Relaxed structures: SrCl2

The crystal structure of SrCl2 was changed from P63/mmc to octahedral (1T) or fluorite. The composition was held, and the atoms and the lattice relaxed within each structure's symmetry.

SrCl2 (P63/mmc), unstable to distortion according to a learned potential, relaxed in HSE06+D3 (VASP):
{"group": "P6_3/mmc", "cell": {"a": 5.002, "c": 6.911}, "sites": [["Cl", "2a", 0, 0, 0], ["Cl", "2d", "1/3", "2/3", 0.75], ["Sr", "2c", "1/3", "2/3", 0.25]]}

SrCl2 (P63/mmc), unstable to distortion according to a learned potential, relaxed in rev-vdW-DF2 (VASP):
{"group": "P6_3/mmc", "cell": {"a": 5.015, "c": 6.73}, "sites": [["Cl", "2a", 0, 0, 0], ["Cl", "2d", "1/3", "2/3", 0.75], ["Sr", "2c", "1/3", "2/3", 0.25]]}

SrCl2 (P63/mmc), unstable to distortion according to a learned potential, relaxed in r2SCAN+D3(BJ) (VASP):
{"group": "P6_3/mmc", "cell": {"a": 5.014, "c": 6.753}, "sites": [["Cl", "2a", 0, 0, 0], ["Cl", "2d", "1/3", "2/3", 0.75], ["Sr", "2c", "1/3", "2/3", 0.25]]}

SrCl2 (P63/mmc), unstable to distortion according to a learned potential, relaxed in LDA (Quantum ESPRESSO):
{"group": "P6_3/mmc", "cell": {"a": 4.913, "c": 6.508}, "sites": [["Cl", "2a", 0, 0, 0], ["Cl", "2d", "1/3", "2/3", 0.75], ["Sr", "2c", "1/3", "2/3", 0.25]]}

SrCl2 (P63/mmc), unstable to distortion according to a learned potential, relaxed in vdW-DF3-opt1 (Quantum ESPRESSO):
{"group": "P6_3/mmc", "cell": {"a": 4.983, "c": 6.664}, "sites": [["Cl", "2a", 0, 0, 0], ["Cl", "2d", "1/3", "2/3", 0.75], ["Sr", "2c", "1/3", "2/3", 0.25]]}

SrCl2 (P-3m1), relaxed in HSE06+D3 (VASP) (doubtful: two programs disagree under rev-vdW-DF2):
{"group": "P-3m1", "cell": {"a": 4.416, "c": 5.794}, "sites": [["Cl", "2d", "1/3", "2/3", 0.2403], ["Sr", "1a", 0, 0, 0]]}

SrCl2 (P-3m1), relaxed in rev-vdW-DF2 (VASP) (doubtful: two programs disagree under rev-vdW-DF2):
{"group": "P-3m1", "cell": {"a": 4.402, "c": 5.59}, "sites": [["Cl", "2d", "1/3", "2/3", 0.2514], ["Sr", "1a", 0, 0, 0]]}

SrCl2 (P-3m1), relaxed in LDA (Quantum ESPRESSO):
{"group": "P-3m1", "cell": {"a": 4.316, "c": 5.385}, "sites": [["Cl", "2d", "1/3", "2/3", 0.254], ["Sr", "1a", 0, 0, 0]]}

SrCl2 (P-3m1), relaxed in vdW-DF3-opt1 (Quantum ESPRESSO):
{"group": "P-3m1", "cell": {"a": 4.373, "c": 5.531}, "sites": [["Cl", "2d", "1/3", "2/3", 0.2519], ["Sr", "1a", 0, 0, 0]]}

SrCl2 (Fm-3m), relaxed in HSE06+D3 (VASP):
{"group": "Fm-3m", "cell": {"a": 6.971}, "sites": [["Cl", "8c", 0.25, 0.25, 0.25], ["Sr", "4a", 0, 0, 0]]}

SrCl2 (Fm-3m), relaxed in rev-vdW-DF2 (VASP):
{"group": "Fm-3m", "cell": {"a": 6.957}, "sites": [["Cl", "8c", 0.25, 0.25, 0.25], ["Sr", "4a", 0, 0, 0]]}

SrCl2 (Fm-3m), relaxed in r2SCAN+D3(BJ) (VASP):
{"group": "Fm-3m", "cell": {"a": 6.955}, "sites": [["Cl", "8c", 0.25, 0.25, 0.25], ["Sr", "4a", 0, 0, 0]]}

SrCl2 (Fm-3m), relaxed in LDA (Quantum ESPRESSO):
{"group": "Fm-3m", "cell": {"a": 6.795}, "sites": [["Cl", "8c", 0.25, 0.25, 0.25], ["Sr", "4a", 0, 0, 0]]}

SrCl2 (Fm-3m), relaxed in vdW-DF3-opt1 (Quantum ESPRESSO):
{"group": "Fm-3m", "cell": {"a": 6.904}, "sites": [["Cl", "8c", 0.25, 0.25, 0.25], ["Sr", "4a", 0, 0, 0]]}
